Relaxed structures: Cu2Al3

In Cu2Al3, one Cu atom in 12 was replaced by Ga, Ge or As. All runs used one cell of 30 atoms, in which the atoms and the lattice relaxed.

Cu2Al3 (P-3m1), relaxed in HSEsol:
{"group": "P-3m1", "cell": {"a": 4.097, "c": 4.972}, "sites": [["Al", "1a", 0, 0, 0], ["Al", "2d", "1/3", "2/3", 0.3516], ["Cu", "2d", "1/3", "2/3", 0.8431]]}

Ga substituting for Cu in Cu2Al3 (P-3m1), 1 in 12, relaxed in r2SCAN:
{"group": "P31m", "cell": {"a": 7.113, "c": 10.172}, "sites": [["Al", "1a", 0, 0, 0.1733], ["Al", "1a", 0, 0, 0.6559], ["Al", "2b", "1/3", "2/3", 0.1791], ["Al", "2b", "1/3", "2/3", 0.6743], ["Al", "3c", 0, 0.331, 0.4977], ["Al", "3c", 0, 0.3317, 0.0093], ["Al", "3c", 0, 0.6518, 0.823], ["Al", "3c", 0, 0.6646, 0.3268], ["Cu", "1a", 0, 0, 0.4117], ["Cu", "2b", "1/3", "2/3", 0.4214], ["Cu", "2b", "1/3", "2/3", 0.9232], ["Cu", "3c", 0, 0.6617, 0.5803], ["Cu", "3c", 0, 0.6624, 0.085], ["Ga", "1a", 0, 0, 0.8971]]}

Ga substituting for Cu in Cu2Al3 (P-3m1), 1 in 12, relaxed in PBEsol:
{"group": "P31m", "cell": {"a": 7.106, "c": 10.177}, "sites": [["Al", "1a", 0, 0, 0.1731], ["Al", "1a", 0, 0, 0.6553], ["Al", "2b", "1/3", "2/3", 0.1802], ["Al", "2b", "1/3", "2/3", 0.6752], ["Al", "3c", 0, 0.3304, 0.4975], ["Al", "3c", 0, 0.3309, 0.0097], ["Al", "3c", 0, 0.6509, 0.8225], ["Al", "3c", 0, 0.6644, 0.3262], ["Cu", "1a", 0, 0, 0.4114], ["Cu", "2b", "1/3", "2/3", 0.423], ["Cu", "2b", "1/3", "2/3", 0.9249], ["Cu", "3c", 0, 0.6609, 0.5791], ["Cu", "3c", 0, 0.6615, 0.0842], ["Ga", "1a", 0, 0, 0.8961]]}

Ga substituting for Cu in Cu2Al3 (P-3m1), 1 in 12, relaxed in r2SCAN+SOC:
{"group": "P31m", "cell": {"a": 7.113, "c": 10.17}, "sites": [["Al", "1a", 0, 0, 0.1733], ["Al", "1a", 0, 0, 0.656], ["Al", "2b", "1/3", "2/3", 0.1791], ["Al", "2b", "1/3", "2/3", 0.6743], ["Al", "3c", 0, 0.331, 0.4977], ["Al", "3c", 0, 0.3318, 0.0093], ["Al", "3c", 0, 0.6518, 0.823], ["Al", "3c", 0, 0.6646, 0.3268], ["Cu", "1a", 0, 0, 0.4118], ["Cu", "2b", "1/3", "2/3", 0.4214], ["Cu", "2b", "1/3", "2/3", 0.9231], ["Cu", "3c", 0, 0.6617, 0.5803], ["Cu", "3c", 0, 0.6624, 0.0849], ["Ga", "1a", 0, 0, 0.8973]]}

Ga substituting for Cu in Cu2Al3 (P-3m1), 1 in 12, relaxed in HSE06:
{"group": "P31m", "cell": {"a": 7.162, "c": 10.25}, "sites": [["Al", "1a", 0, 0, 0.1713], ["Al", "1a", 0, 0, 0.652], ["Al", "2b", "1/3", "2/3", 0.1817], ["Al", "2b", "1/3", "2/3", 0.6769], ["Al", "3c", 0, 0.3279, 0.0095], ["Al", "3c", 0, 0.3294, 0.497], ["Al", "3c", 0, 0.6509, 0.8226], ["Al", "3c", 0, 0.6636, 0.326], ["Cu", "1a", 0, 0, 0.4093], ["Cu", "2b", "1/3", "2/3", 0.4248], ["Cu", "2b", "1/3", "2/3", 0.9272], ["Cu", "3c", 0, 0.6591, 0.0845], ["Cu", "3c", 0, 0.6594, 0.5789], ["Ga", "1a", 0, 0, 0.8909]]}

Ga substituting for Cu in Cu2Al3 (P-3m1), 1 in 12, relaxed in HSEsol:
{"group": "P31m", "cell": {"a": 7.103, "c": 10.157}, "sites": [["Al", "1a", 0, 0, 0.1732], ["Al", "1a", 0, 0, 0.6547], ["Al", "2b", "1/3", "2/3", 0.1808], ["Al", "2b", "1/3", "2/3", 0.6758], ["Al", "3c", 0, 0.3299, 0.0096], ["Al", "3c", 0, 0.3304, 0.4974], ["Al", "3c", 0, 0.6515, 0.8223], ["Al", "3c", 0, 0.664, 0.3259], ["Cu", "1a", 0, 0, 0.412], ["Cu", "2b", "1/3", "2/3", 0.424], ["Cu", "2b", "1/3", "2/3", 0.9264], ["Cu", "3c", 0, 0.6607, 0.5784], ["Cu", "3c", 0, 0.6607, 0.0836], ["Ga", "1a", 0, 0, 0.8948]]}

Ge substituting for Cu in Cu2Al3 (P-3m1), 1 in 12, relaxed in r2SCAN:
{"group": "P31m", "cell": {"a": 7.098, "c": 10.299}, "sites": [["Al", "1a", 0, 0, 0.165], ["Al", "1a", 0, 0, 0.6374], ["Al", "2b", "1/3", "2/3", 0.1851], ["Al", "2b", "1/3", "2/3", 0.6782], ["Al", "3c", 0, 0.3174, 0.0099], ["Al", "3c", 0, 0.3263, 0.4948], ["Al", "3c", 0, 0.6467, 0.8263], ["Al", "3c", 0, 0.662, 0.3281], ["Cu", "1a", 0, 0, 0.3988], ["Cu", "2b", "1/3", "2/3", 0.4281], ["Cu", "2b", "1/3", "2/3", 0.9305], ["Cu", "3c", 0, 0.6516, 0.0893], ["Cu", "3c", 0, 0.6539, 0.5807], ["Ge", "1a", 0, 0, 0.8678]]}

Ge substituting for Cu in Cu2Al3 (P-3m1), 1 in 12, relaxed in PBEsol:
{"group": "P31m", "cell": {"a": 7.091, "c": 10.295}, "sites": [["Al", "1a", 0, 0, 0.1652], ["Al", "1a", 0, 0, 0.6384], ["Al", "2b", "1/3", "2/3", 0.1857], ["Al", "2b", "1/3", "2/3", 0.6786], ["Al", "3c", 0, 0.318, 0.0101], ["Al", "3c", 0, 0.326, 0.4948], ["Al", "3c", 0, 0.6456, 0.8255], ["Al", "3c", 0, 0.6623, 0.3274], ["Cu", "1a", 0, 0, 0.3991], ["Cu", "2b", "1/3", "2/3", 0.429], ["Cu", "2b", "1/3", "2/3", 0.9317], ["Cu", "3c", 0, 0.6514, 0.0882], ["Cu", "3c", 0, 0.6537, 0.5797], ["Ge", "1a", 0, 0, 0.8699]]}

Ge substituting for Cu in Cu2Al3 (P-3m1), 1 in 12, relaxed in r2SCAN+SOC:
{"group": "P31m", "cell": {"a": 7.098, "c": 10.299}, "sites": [["Al", "1a", 0, 0, 0.1649], ["Al", "1a", 0, 0, 0.6374], ["Al", "2b", "1/3", "2/3", 0.1851], ["Al", "2b", "1/3", "2/3", 0.6783], ["Al", "3c", 0, 0.3174, 0.0098], ["Al", "3c", 0, 0.3263, 0.4947], ["Al", "3c", 0, 0.6466, 0.8263], ["Al", "3c", 0, 0.662, 0.3281], ["Cu", "1a", 0, 0, 0.3988], ["Cu", "2b", "1/3", "2/3", 0.4281], ["Cu", "2b", "1/3", "2/3", 0.9306], ["Cu", "3c", 0, 0.6516, 0.0893], ["Cu", "3c", 0, 0.6538, 0.5807], ["Ge", "1a", 0, 0, 0.8678]]}

Ge substituting for Cu in Cu2Al3 (P-3m1), 1 in 12, relaxed in HSE06:
{"group": "P31m", "cell": {"a": 7.14, "c": 10.387}, "sites": [["Al", "1a", 0, 0, 0.1639], ["Al", "1a", 0, 0, 0.634], ["Al", "2b", "1/3", "2/3", 0.188], ["Al", "2b", "1/3", "2/3", 0.6809], ["Al", "3c", 0, 0.313, 0.0092], ["Al", "3c", 0, 0.3251, 0.4934], ["Al", "3c", 0, 0.6463, 0.8263], ["Al", "3c", 0, 0.6608, 0.3274], ["Cu", "1a", 0, 0, 0.3966], ["Cu", "2b", "1/3", "2/3", 0.4313], ["Cu", "2b", "1/3", "2/3", 0.934], ["Cu", "3c", 0, 0.6491, 0.0889], ["Cu", "3c", 0, 0.6521, 0.5797], ["Ge", "1a", 0, 0, 0.8622]]}

Ge substituting for Cu in Cu2Al3 (P-3m1), 1 in 12, relaxed in HSEsol:
{"group": "P31m", "cell": {"a": 7.086, "c": 10.29}, "sites": [["Al", "1a", 0, 0, 0.1652], ["Al", "1a", 0, 0, 0.6361], ["Al", "2b", "1/3", "2/3", 0.187], ["Al", "2b", "1/3", "2/3", 0.6797], ["Al", "3c", 0, 0.3146, 0.0098], ["Al", "3c", 0, 0.326, 0.4939], ["Al", "3c", 0, 0.6465, 0.8259], ["Al", "3c", 0, 0.6611, 0.3274], ["Cu", "1a", 0, 0, 0.3989], ["Cu", "2b", "1/3", "2/3", 0.4308], ["Cu", "2b", "1/3", "2/3", 0.9337], ["Cu", "3c", 0, 0.6499, 0.0882], ["Cu", "3c", 0, 0.6531, 0.5789], ["Ge", "1a", 0, 0, 0.8651]]}

As substituting for Cu in Cu2Al3 (P-3m1), 1 in 12, relaxed in r2SCAN:
{"group": "P31m", "cell": {"a": 7.099, "c": 10.335}, "sites": [["Al", "1a", 0, 0, 0.1627], ["Al", "1a", 0, 0, 0.6302], ["Al", "2b", "1/3", "2/3", 0.1866], ["Al", "2b", "1/3", "2/3", 0.6788], ["Al", "3c", 0, 0.3184, 0.0135], ["Al", "3c", 0, 0.3248, 0.4937], ["Al", "3c", 0, 0.6431, 0.828], ["Al", "3c", 0, 0.6624, 0.3288], ["As", "1a", 0, 0, 0.8557], ["Cu", "1a", 0, 0, 0.3937], ["Cu", "2b", "1/3", "2/3", 0.4294], ["Cu", "2b", "1/3", "2/3", 0.9312], ["Cu", "3c", 0, 0.6517, 0.5811], ["Cu", "3c", 0, 0.6526, 0.0902]]}

As substituting for Cu in Cu2Al3 (P-3m1), 1 in 12, relaxed in PBEsol:
{"group": "P31m", "cell": {"a": 7.093, "c": 10.316}, "sites": [["Al", "1a", 0, 0, 0.1623], ["Al", "1a", 0, 0, 0.6318], ["Al", "2b", "1/3", "2/3", 0.1871], ["Al", "2b", "1/3", "2/3", 0.6793], ["Al", "3c", 0, 0.3177, 0.0126], ["Al", "3c", 0, 0.3246, 0.4941], ["Al", "3c", 0, 0.642, 0.8272], ["Al", "3c", 0, 0.6625, 0.328], ["As", "1a", 0, 0, 0.8589], ["Cu", "1a", 0, 0, 0.3941], ["Cu", "2b", "1/3", "2/3", 0.4305], ["Cu", "2b", "1/3", "2/3", 0.9327], ["Cu", "3c", 0, 0.6515, 0.089], ["Cu", "3c", 0, 0.6518, 0.5803]]}

As substituting for Cu in Cu2Al3 (P-3m1), 1 in 12, relaxed in r2SCAN+SOC:
{"group": "P31m", "cell": {"a": 7.098, "c": 10.337}, "sites": [["Al", "1a", 0, 0, 0.1626], ["Al", "1a", 0, 0, 0.6302], ["Al", "2b", "1/3", "2/3", 0.1866], ["Al", "2b", "1/3", "2/3", 0.6788], ["Al", "3c", 0, 0.3184, 0.0134], ["Al", "3c", 0, 0.3248, 0.4937], ["Al", "3c", 0, 0.6431, 0.8281], ["Al", "3c", 0, 0.6624, 0.3288], ["As", "1a", 0, 0, 0.8557], ["Cu", "1a", 0, 0, 0.3937], ["Cu", "2b", "1/3", "2/3", 0.4293], ["Cu", "2b", "1/3", "2/3", 0.9313], ["Cu", "3c", 0, 0.6517, 0.5811], ["Cu", "3c", 0, 0.6526, 0.0902]]}

As substituting for Cu in Cu2Al3 (P-3m1), 1 in 12, relaxed in HSE06:
{"group": "P31m", "cell": {"a": 7.143, "c": 10.401}, "sites": [["Al", "1a", 0, 0, 0.1611], ["Al", "1a", 0, 0, 0.6286], ["Al", "2b", "1/3", "2/3", 0.189], ["Al", "2b", "1/3", "2/3", 0.6812], ["Al", "3c", 0, 0.3156, 0.013], ["Al", "3c", 0, 0.3237, 0.4925], ["Al", "3c", 0, 0.6435, 0.8277], ["Al", "3c", 0, 0.6618, 0.328], ["As", "1a", 0, 0, 0.8534], ["Cu", "1a", 0, 0, 0.3919], ["Cu", "2b", "1/3", "2/3", 0.432], ["Cu", "2b", "1/3", "2/3", 0.9342], ["Cu", "3c", 0, 0.6504, 0.5802], ["Cu", "3c", 0, 0.651, 0.0893]]}

As substituting for Cu in Cu2Al3 (P-3m1), 1 in 12, relaxed in HSEsol:
{"group": "P31m", "cell": {"a": 7.088, "c": 10.309}, "sites": [["Al", "1a", 0, 0, 0.1625], ["Al", "1a", 0, 0, 0.6301], ["Al", "2b", "1/3", "2/3", 0.1883], ["Al", "2b", "1/3", "2/3", 0.6801], ["Al", "3c", 0, 0.3162, 0.0131], ["Al", "3c", 0, 0.3246, 0.493], ["Al", "3c", 0, 0.6432, 0.8274], ["Al", "3c", 0, 0.662, 0.328], ["As", "1a", 0, 0, 0.8553], ["Cu", "1a", 0, 0, 0.3939], ["Cu", "2b", "1/3", "2/3", 0.4318], ["Cu", "2b", "1/3", "2/3", 0.9341], ["Cu", "3c", 0, 0.6512, 0.0888], ["Cu", "3c", 0, 0.6512, 0.5795]]}
